Relaxed structures: CuAl2O4

The amount of Ir in CuAl2O4 was varied, by putting it in place of one Al atom in cells of 56 and 14 atoms. In each cell the atoms and the lattice relaxed.

CuAl2O4 (Fd-3m), spin-polarized, relaxed in AM05 (VASP):
{"group": "Fd-3m", "origin": 2, "cell": {"a": 8.09}, "sites": [["Al", "16d", 0, 0, 0.5], ["Cu", "8a", 0.125, 0.125, 0.125], ["O", "32e", 0.0142, 0.0142, 0.7358]]}

CuAl2O4 (Fd-3m), spin-polarized, relaxed in r2SCAN+D3(BJ) (our DFT code):
{"group": "Fd-3m", "origin": 2, "cell": {"a": 8.047}, "sites": [["Al", "16d", 0, 0, 0.5], ["Cu", "8a", 0.125, 0.125, 0.125], ["O", "32e", 0.0143, 0.0143, 0.7357]]}

Ir substituting for Al in CuAl2O4 (Fd-3m), 6.25% Ir, spin-polarized, relaxed in r2SCAN (our DFT code):
{"group": "R-3m", "cell": {"a": 11.359, "c": 14.309}, "sites": [["Al", "9d", 0, 0.5, 0.5], ["Al", "18f", 0, 0.2502, 0], ["Al", "18h", 0.0842, 0.1683, 0.671], ["Cu", "6c", 0, 0, 0.1258], ["Cu", "18h", 0.0025, 0.5013, 0.8699], ["Ir", "3b", 0, 0, 0.5], ["O", "6c", 0, 0, 0.265], ["O", "18h", 0.0019, 0.5009, 0.2679], ["O", "18h", 0.0759, 0.1519, 0.4058], ["O", "18h", 0.0929, 0.1858, 0.9216], ["O", "36i", 0.0181, 0.2593, 0.7465]]}

Ir substituting for Al in CuAl2O4 (Fd-3m), 6.25% Ir, spin-polarized, relaxed in PBEsol (our DFT code):
{"group": "R-3m", "cell": {"a": 11.424, "c": 14.174}, "sites": [["Al", "9d", 0, 0.5, 0.5], ["Al", "18f", 0, 0.2498, 0], ["Al", "18h", 0.0846, 0.1692, 0.6711], ["Cu", "6c", 0, 0, 0.1246], ["Cu", "18h", 0.0019, 0.501, 0.8715], ["Ir", "3b", 0, 0, 0.5], ["O", "6c", 0, 0, 0.2645], ["O", "18h", 0.0016, 0.5008, 0.2662], ["O", "18h", 0.0758, 0.1515, 0.4072], ["O", "18h", 0.0928, 0.1856, 0.9215], ["O", "36i", 0.0186, 0.26, 0.7462]]}

Ir substituting for Al in CuAl2O4 (Fd-3m), 6.25% Ir, spin-polarized, relaxed in r2SCAN+D3(BJ) (our DFT code):
{"group": "R-3m", "cell": {"a": 11.319, "c": 14.271}, "sites": [["Al", "9d", 0, 0.5, 0.5], ["Al", "18f", 0, 0.2503, 0], ["Al", "18h", 0.0842, 0.1683, 0.6711], ["Cu", "6c", 0, 0, 0.1259], ["Cu", "18h", 0.002, 0.501, 0.8697], ["Ir", "3b", 0, 0, 0.5], ["O", "6c", 0, 0, 0.2647], ["O", "18h", 0.0019, 0.501, 0.2678], ["O", "18h", 0.0761, 0.1521, 0.4056], ["O", "18h", 0.0928, 0.1856, 0.9216], ["O", "36i", 0.0179, 0.2593, 0.7466]]}

Ir substituting for Al in CuAl2O4 (Fd-3m), 25% Ir, spin-polarized, relaxed in r2SCAN (our DFT code):
{"group": "R-3m", "cell": {"a": 5.691, "c": 14.733}, "sites": [["Al", "9e", 0, 0.5, 0], ["Cu", "6c", 0, 0, 0.1324], ["Ir", "3b", 0, 0, 0.5], ["O", "6c", 0, 0, 0.2682], ["O", "18h", 0.0294, 0.5147, 0.2599]]}

Ir substituting for Al in CuAl2O4 (Fd-3m), 25% Ir, spin-polarized, relaxed in PBEsol (our DFT code):
{"group": "R-3m", "cell": {"a": 5.705, "c": 14.655}, "sites": [["Al", "9e", 0, 0.5, 0], ["Cu", "6c", 0, 0, 0.1328], ["Ir", "3b", 0, 0, 0.5], ["O", "6c", 0, 0, 0.2681], ["O", "18h", 0.0296, 0.5148, 0.2589]]}

Ir substituting for Al in CuAl2O4 (Fd-3m), 25% Ir, spin-polarized, relaxed in AM05 (VASP):
{"group": "R-3m", "cell": {"a": 5.719, "c": 14.661}, "sites": [["Al", "9e", 0, 0.5, 0], ["Cu", "6c", 0, 0, 0.1325], ["Ir", "3b", 0, 0, 0.5], ["O", "6c", 0, 0, 0.2682], ["O", "18h", 0.0299, 0.515, 0.259]]}

Ir substituting for Al in CuAl2O4 (Fd-3m), 25% Ir, spin-polarized, relaxed in r2SCAN+D3(BJ) (our DFT code):
{"group": "R-3m", "cell": {"a": 5.669, "c": 14.699}, "sites": [["Al", "9e", 0, 0.5, 0], ["Cu", "6c", 0, 0, 0.1327], ["Ir", "3b", 0, 0, 0.5], ["O", "6c", 0, 0, 0.2681], ["O", "18h", 0.0288, 0.5144, 0.2599]]}
